Relaxed structures: WO3

In WO3, one W atom in 8 was replaced by Co or Re. All runs used one cell of 32 atoms, in which the atoms and the lattice relaxed.

Co substituting for W in WO3 (P-421m), 1 in 8, spin-polarized, relaxed in r2SCAN:
32
Lattice="0.0002 -0.0002 7.8691 7.4637 -0.0001 3.9348 -0.0001 7.4637 -3.9348" pbc="T T T"
O 1.867 5.573 -1.936
O 0.001 5.584 -0.044
O 3.732 5.584 -0.043
O 0.027 1.865 0.051
O 1.867 3.705 0.051
W 1.868 5.717 0.249
O 5.598 5.597 1.876
O 5.623 1.865 1.999
O 1.867 5.624 1.999
O 1.865 1.867 2.22
W 5.6 5.596 3.617
O 5.611 0 3.892
Co 1.865 1.867 3.852
O 5.612 3.731 3.891
O 0.001 5.613 3.891
O 3.732 5.613 3.892
O 1.866 0.031 3.965
O 0.03 1.866 3.964
O 3.701 1.866 3.965
O 1.866 3.702 3.964
W 5.479 1.864 4.184
W 1.868 5.48 4.184
O 1.865 1.867 5.787
O 5.599 5.596 5.811
O 5.572 1.865 5.933
W 1.864 1.868 7.528
W 5.599 5.596 7.552
O 5.583 0 7.827
O 5.582 3.731 7.826
O 1.867 0.028 7.92
O 3.704 1.865 7.92
W 5.715 1.864 8.119

Co substituting for W in WO3 (P-421m), 1 in 8, spin-polarized, relaxed in PBEsol:
32
Lattice="0 0 7.79 7.4766 0 3.895 0 7.4766 -3.895" pbc="T T T"
O 1.869 5.583 -1.905
O 3.739 5.599 -0.043
O 5.616 7.475 -0.043
O 0.015 1.869 0.056
O 1.869 3.723 0.056
W 1.87 5.719 0.224
O 5.607 5.607 1.844
O 5.632 1.869 1.99
O 1.869 5.632 1.99
O 1.869 1.869 2.158
W 5.608 5.607 3.6
Co 1.869 1.869 3.806
O 1.869 0.036 3.923
O 0.036 1.869 3.924
O 3.702 1.869 3.923
O 1.869 3.702 3.924
O 5.616 3.739 3.852
O 3.739 5.616 3.852
O 7.476 5.599 3.852
O 5.599 7.475 3.852
W 5.496 1.869 4.119
W 1.87 5.497 4.119
O 1.869 1.869 5.746
O 5.607 5.607 5.74
O 5.583 1.869 5.885
W 1.869 1.869 7.498
W 5.608 5.607 7.495
O 5.599 3.739 7.747
O 7.476 5.616 7.747
O 1.869 0.015 7.846
O 3.723 1.869 7.846
W 5.718 1.869 8.014

Co substituting for W in WO3 (P-421m), 1 in 8, spin-polarized, relaxed in r2SCAN+rVV10:
32
Lattice="0.0001 -0.0001 7.8191 7.4551 0 3.9096 0 7.4551 -3.9096" pbc="T T T"
O 1.864 5.554 -1.913
O 0.001 5.577 -0.043
O 3.727 5.577 -0.042
O 0.026 1.864 0.064
O 1.864 3.702 0.064
W 1.864 5.713 0.243
O 5.592 5.591 1.855
O 5.629 1.863 1.996
O 1.864 5.629 1.996
O 1.864 1.864 2.182
W 5.592 5.591 3.598
Co 1.864 1.864 3.817
O 1.864 0.034 3.929
O 5.606 0.001 3.867
O 0.034 1.864 3.929
O 3.693 1.864 3.929
O 1.864 3.694 3.929
O 5.606 3.727 3.867
O 0.001 5.606 3.866
O 3.727 5.606 3.867
W 5.47 1.863 4.153
W 1.864 5.47 4.152
O 1.864 1.864 5.749
O 5.591 5.591 5.764
O 5.554 1.864 5.906
W 1.863 1.864 7.493
W 5.592 5.591 7.507
O 5.577 0.001 7.776
O 5.576 3.726 7.776
O 1.864 0.026 7.883
O 3.701 1.863 7.883
W 5.713 1.863 8.062

Re substituting for W in WO3 (P-421m), 1 in 8, spin-polarized, relaxed in r2SCAN:
32
Lattice="0.0022 -0.0022 7.806 7.5241 0.0001 3.9051 0.0001 7.5241 -3.9051" pbc="T T T"
O 1.85 5.594 -1.913
O 0.037 1.883 0.027
O 1.88 3.725 0.027
O 3.728 5.653 -0.027
W 1.79 5.553 0.233
O 5.612 5.674 1.896
O 1.924 1.839 1.961
O 5.692 1.912 1.992
O 1.852 5.605 1.991
W 5.55 5.736 3.645
Re 1.952 1.81 3.704
O 1.885 0.002 3.902
O 5.633 0.034 3.878
O 0.059 1.878 3.911
O 3.76 1.878 3.902
O 1.884 3.703 3.911
O 5.64 3.787 3.905
O 3.732 5.639 3.88
O 7.5 5.646 3.905
O 1.883 7.492 3.909
W 5.733 1.973 4.138
W 1.79 5.565 4.135
O 1.929 1.833 5.81
O 5.617 5.669 5.8
O 5.681 1.91 5.896
W 5.551 5.736 7.548
W 1.966 1.796 7.573
O 5.647 0.03 7.785
O 3.795 1.879 7.815
O 5.651 3.788 7.811
O 7.498 5.635 7.811
W 5.721 1.972 8.04

Re substituting for W in WO3 (P-421m), 1 in 8, spin-polarized, relaxed in PBEsol:
32
Lattice="-0.0004 0.0004 7.7514 7.5355 0.0009 3.8753 0.0009 7.5355 -3.8753" pbc="T T T"
O 1.863 5.608 -1.893
O 0.031 1.885 0.027
O 1.883 3.737 0.027
O 3.74 5.66 -0.022
W 1.809 5.584 0.208
O 1.92 1.849 1.943
O 5.631 5.674 1.875
O 5.696 1.906 1.982
O 1.863 5.624 1.983
W 5.575 5.73 3.638
Re 1.935 1.833 3.704
O 1.886 0.007 3.878
O 5.643 0.029 3.853
O 0.055 1.882 3.882
O 3.761 1.882 3.878
O 1.886 3.713 3.882
O 5.648 3.79 3.872
O 3.742 5.648 3.854
O 7.515 5.657 3.872
O 1.886 7.51 3.891
W 5.72 1.96 4.083
W 1.808 5.598 4.083
O 1.918 1.85 5.769
O 5.631 5.674 5.752
O 5.68 1.906 5.858
W 5.575 5.73 7.514
W 1.944 1.824 7.551
O 5.656 0.027 7.73
O 5.662 3.791 7.749
O 7.514 5.643 7.749
O 3.793 1.883 7.766
W 5.706 1.961 7.958
